Relaxed structures: MnB4

The outermost plane of B on both faces of a (010) film of MnB4 was replaced by C, Al or Ga. The film has 20 atoms in its cell. They relaxed, at the in-plane lattice that an earlier step gave it.

A (010) film of MnB4, about 11 Å thick, spin-polarized, relaxed in PBEsol:
20
Lattice="2.9176 0 0 0 4.5662 0 0 0 22.9614" pbc="T T F"
B 1.459 1.312 6.472
B 1.459 2.893 6.83
Mn 0 0.038 7.454
B 1.459 1.542 8.183
B 1.459 3.358 8.426
B 0 1.054 9.142
B 0 3.817 9.418
Mn 1.459 2.282 10.159
B 0 0.752 10.843
B 0 3.5 11.112
B 1.459 1.217 11.85
B 1.459 3.035 12.118
Mn 0 4.565 12.803
B 1.459 1.534 13.543
B 1.459 3.337 13.819
B 0 1.075 14.535
B 0 3.825 14.778
Mn 1.459 2.322 15.507
B 0 0.61 16.132
B 0 3.595 16.49

A (010) film of MnB4, about 11 Å thick, with C for the outermost B, spin-polarized, relaxed in PBEsol:
20
Lattice="2.9176 0 0 0 4.5662 0 0 0 23.0185" pbc="T T F"
C 1.459 1.305 6.677
B 1.459 2.796 6.903
Mn 0 0.111 7.443
B 1.459 1.531 8.26
B 1.459 3.382 8.474
B 0 1.043 9.212
B 0 3.804 9.426
Mn 1.459 2.288 10.189
B 0 0.783 10.893
B 0 3.505 11.14
B 1.459 1.222 11.878
B 1.459 3.066 12.126
Mn 0 0.005 12.83
B 1.459 1.521 13.592
B 1.459 3.326 13.806
B 0 1.099 14.545
B 0 3.815 14.759
Mn 1.459 2.394 15.576
B 0 0.513 16.116
C 0 3.588 16.342

A (010) film of MnB4, about 11 Å thick, with Al for the outermost B, spin-polarized, relaxed in PBEsol:
20
Lattice="2.9176 0 0 0 4.5662 0 0 0 23.0185" pbc="T T F"
Al 1.459 1.183 5.923
B 1.459 3.097 6.792
Mn 0 4.544 7.547
B 1.459 1.563 8.138
B 1.459 3.33 8.443
B 0 1.077 9.145
B 0 3.824 9.459
Mn 1.459 2.258 10.18
B 0 0.734 10.866
B 0 3.503 11.138
B 1.459 1.22 11.881
B 1.459 3.017 12.153
Mn 0 4.541 12.838
B 1.459 1.541 13.56
B 1.459 3.36 13.874
B 0 1.047 14.576
B 0 3.846 14.881
Mn 1.459 2.261 15.472
B 0 0.814 16.226
Al 0 3.466 17.095

A (010) film of MnB4, about 11 Å thick, with Ga for the outermost B, spin-polarized, relaxed in PBEsol:
20
Lattice="2.9176 0 0 0 4.5662 0 0 0 23.0185" pbc="T T F"
Ga 1.459 1.271 5.95
B 1.459 3.195 6.718
Mn 0 4.541 7.544
B 1.459 1.511 8.205
B 1.459 3.289 8.405
B 0 1.044 9.175
B 0 3.785 9.433
Mn 1.459 2.243 10.182
B 0 0.736 10.887
B 0 3.499 11.122
B 1.459 1.216 11.896
B 1.459 3.019 12.131
Mn 0 4.526 12.837
B 1.459 1.502 13.586
B 1.459 3.327 13.844
B 0 1.006 14.614
B 0 3.794 14.814
Mn 1.459 2.258 15.475
B 0 0.912 16.301
Ga 0 3.555 17.069
